Relaxed structures: Sn2Ge2Se3Te

A uniaxial stress strained Sn2Ge2Se3Te along [010]. Positive strain is tensile. Indices refer to the conventional cell of the ordered crystal (Pm). The atoms and the rest of the lattice relaxed, so that the only stress is the imposed one.

Sn2Ge2Se3Te (Pm), relaxed in rev-vdW-DF2 (Quantum ESPRESSO):
{"group": "Pm", "cell": {"a": 4.642, "b": 4.088, "c": 11.346, "beta": 90.28}, "sites": [["Ge", "1a", 0.8706, 0, 0.8748], ["Ge", "1b", 0.363, 0.5, 0.6309], ["Se", "1a", 0.0066, 0, 0.6553], ["Se", "1a", 0.5272, 0, 0.1403], ["Se", "1b", 0.515, 0.5, 0.8514], ["Sn", "1a", 0.5677, 0, 0.3863], ["Sn", "1b", 0.1274, 0.5, 0.0997], ["Te", "1b", 0.0224, 0.5, 0.3614]]}

Sn2Ge2Se3Te (Pm), relaxed in LDA (GPAW):
{"group": "Pm", "cell": {"a": 4.497, "b": 4.003, "c": 10.938, "beta": 90.25}, "sites": [["Ge", "1a", 0.8733, 0, 0.8813], ["Ge", "1b", 0.3627, 0.5, 0.6248], ["Se", "1a", 0.0047, 0, 0.6553], ["Se", "1a", 0.5305, 0, 0.1395], ["Se", "1b", 0.516, 0.5, 0.8521], ["Sn", "1a", 0.563, 0, 0.3928], ["Sn", "1b", 0.1279, 0.5, 0.0925], ["Te", "1b", 0.0219, 0.5, 0.3616]]}

Sn2Ge2Se3Te (Pm), -0.8% uniaxial strain along [010], relaxed in rev-vdW-DF2 (Quantum ESPRESSO):
{"group": "Pm", "cell": {"a": 4.667, "b": 4.054, "c": 11.335, "beta": 90.32}, "sites": [["Ge", "1a", 0.8688, 0, 0.8759], ["Ge", "1b", 0.3601, 0.5, 0.6299], ["Se", "1a", 0.0045, 0, 0.6557], ["Se", "1a", 0.5289, 0, 0.1405], ["Se", "1b", 0.5137, 0.5, 0.8511], ["Sn", "1a", 0.5702, 0, 0.387], ["Sn", "1b", 0.1302, 0.5, 0.0989], ["Te", "1b", 0.0235, 0.5, 0.361]]}

Sn2Ge2Se3Te (Pm), +0.8% uniaxial strain along [010], relaxed in rev-vdW-DF2 (Quantum ESPRESSO) (doubtful):
{"group": "Pm", "cell": {"a": 4.613, "b": 4.119, "c": 11.355, "beta": 90.27}, "sites": [["Ge", "1a", 0.8726, 0, 0.8739], ["Ge", "1b", 0.3651, 0.5, 0.6316], ["Se", "1a", 0.0073, 0, 0.6548], ["Se", "1a", 0.5268, 0, 0.1401], ["Se", "1b", 0.5157, 0.5, 0.8518], ["Sn", "1a", 0.5653, 0, 0.3857], ["Sn", "1b", 0.1254, 0.5, 0.1003], ["Te", "1b", 0.0218, 0.5, 0.3619]]}

Sn2Ge2Se3Te (Pm), +1.6% uniaxial strain along [010], relaxed in rev-vdW-DF2 (Quantum ESPRESSO) (doubtful):
{"group": "Pm", "cell": {"a": 4.582, "b": 4.152, "c": 11.366, "beta": 90.26}, "sites": [["Ge", "1a", 0.8748, 0, 0.873], ["Ge", "1b", 0.3672, 0.5, 0.6324], ["Se", "1a", 0.008, 0, 0.6544], ["Se", "1a", 0.5264, 0, 0.1398], ["Se", "1b", 0.5165, 0.5, 0.8522], ["Sn", "1a", 0.5627, 0, 0.3848], ["Sn", "1b", 0.123, 0.5, 0.1011], ["Te", "1b", 0.0214, 0.5, 0.3623]]}

Sn2Ge2Se3Te (Pm), +1.6% uniaxial strain along [010], relaxed in LDA (GPAW):
{"group": "Pm", "cell": {"a": 4.445, "b": 4.067, "c": 10.935, "beta": 90.24}, "sites": [["Ge", "1a", 0.8766, 0, 0.8801], ["Ge", "1b", 0.367, 0.5, 0.626], ["Se", "1a", 0.0072, 0, 0.6546], ["Se", "1a", 0.5285, 0, 0.1391], ["Se", "1b", 0.518, 0.5, 0.8529], ["Sn", "1a", 0.559, 0, 0.3916], ["Sn", "1b", 0.1236, 0.5, 0.0934], ["Te", "1b", 0.0201, 0.5, 0.3624]]}

Sn2Ge2Se3Te (Pm), +1.6% uniaxial strain along [010], other dimensions held, relaxed in rev-vdW-DF2 (Quantum ESPRESSO):
{"group": "Pm", "cell": {"a": 4.643, "b": 4.152, "c": 11.347, "beta": 90.28}, "sites": [["Ge", "1a", 0.871, 0, 0.8739], ["Ge", "1b", 0.3642, 0.5, 0.6322], ["Se", "1a", 0.0103, 0, 0.6553], ["Se", "1a", 0.5234, 0, 0.1396], ["Se", "1b", 0.5183, 0.5, 0.8518], ["Sn", "1a", 0.567, 0, 0.3847], ["Sn", "1b", 0.1263, 0.5, 0.1006], ["Te", "1b", 0.0195, 0.5, 0.3619]]}
